Relaxed structures: TiMoN2

Films of TiMoN2 with (10-10) faces were cut to different thicknesses. Each has the bulk's composition, and bare surfaces. The in-plane lattice was held at the bulk's, and all atoms relaxed.

The (10-10) surface of TiMoN2 (P-3m1), 5.0 Å film, relaxed in PBE (VASP):
8
Lattice="2.8647 0 0 0 5.572 0 0 0 17.1336" pbc="T T F"
N 0 4.16 6.723
Ti 1.432 2.922 7.246
Mo 1.432 5.546 7.47
N 0 1.475 7.964
N 1.432 4.097 9.17
Mo 0 0.026 9.664
Ti 0 2.65 9.887
N 1.432 1.412 10.41

The (10-10) surface of TiMoN2 (P-3m1), 7.4 Å film, relaxed in PBE (VASP):
12
Lattice="2.8647 0 0 0 5.572 0 0 0 19.6137" pbc="T T F"
N 0 4.199 6.713
Ti 1.432 2.93 7.256
Mo 1.432 5.545 7.46
N 0 1.472 8.053
N 1.432 4.099 9.008
Mo 0 0 9.807
Ti 0 2.786 9.807
N 1.432 1.473 10.605
N 0 4.1 11.56
Mo 1.432 0.027 12.154
Ti 1.432 2.642 12.357
N 0 1.373 12.901

The (10-10) surface of TiMoN2 (P-3m1), 9.9 Å film, relaxed in PBE (VASP):
16
Lattice="2.8647 0 0 0 5.572 0 0 0 22.0939" pbc="T T F"
N 0 4.217 6.696
Ti 1.432 2.964 7.235
Mo 1.432 5.563 7.507
N 0 1.489 7.964
N 1.432 4.087 9.01
Mo 0 0.002 9.741
Ti 0 2.769 9.827
N 1.432 1.406 10.643
N 0 4.166 11.451
Ti 1.432 2.803 12.267
Mo 1.432 5.57 12.353
N 0 1.485 13.084
N 1.432 4.083 14.13
Mo 0 0.009 14.587
Ti 0 2.608 14.859
N 1.432 1.355 15.398
